Relaxed structures: SnC

Shear strain was applied to SnC between [1-100] and [11-20]. The strain is the decrease of the right angle between them, in hundredths of a radian. Only the atoms relaxed in the strained cells.

SnC (P63mc), +1.5% shear strain between [1-100] and [11-20], relaxed in PBEsol (VASP):
{"group": "P2_1", "cell": {"a": 3.535, "b": 23.251, "c": 3.558, "beta": 119.35}, "sites": [["C", "2a", 0.0001, 0.4061, 0.9999], ["C", "2a", 0.333, 0.656, 0.6762], ["C", "2a", 0.3334, 0.0311, 0.662], ["C", "2a", 0.3337, 0.2812, 0.6618], ["Sn", "2a", 0, 0.9999, 0.9983], ["Sn", "2a", 0.3329, 0.7499, 0.6745], ["Sn", "2a", 0.3335, 0.3749, 0.6636], ["Sn", "2a", 0.3336, 0.1249, 0.6602]]}

SnC (P63mc), +3% shear strain between [1-100] and [11-20], relaxed in PBEsol (VASP):
{"group": "P2_1", "cell": {"a": 3.512, "b": 23.251, "c": 3.558, "beta": 118.71}, "sites": [["C", "2a", 0.0001, 0.4061, 0.9999], ["C", "2a", 0.3325, 0.656, 0.6844], ["C", "2a", 0.3336, 0.0311, 0.658], ["C", "2a", 0.334, 0.2812, 0.6577], ["Sn", "2a", 0.0001, 0.9999, 0.9971], ["Sn", "2a", 0.3325, 0.7499, 0.6815], ["Sn", "2a", 0.3337, 0.3749, 0.6608], ["Sn", "2a", 0.334, 0.1249, 0.6549]]}

SnC (P63mc), +4.5% shear strain between [1-100] and [11-20], relaxed in PBEsol (VASP):
{"group": "P2_1", "cell": {"a": 3.489, "b": 23.251, "c": 3.559, "beta": 118.05}, "sites": [["C", "2a", 0.0002, 0.4061, 0], ["C", "2a", 0.3312, 0.656, 0.6932], ["C", "2a", 0.3341, 0.0311, 0.6535], ["C", "2a", 0.3347, 0.2812, 0.6533], ["Sn", "2a", 0.0003, 0.9999, 0.9955], ["Sn", "2a", 0.3315, 0.7499, 0.6887], ["Sn", "2a", 0.334, 0.3749, 0.6581], ["Sn", "2a", 0.3349, 0.1249, 0.6489]]}
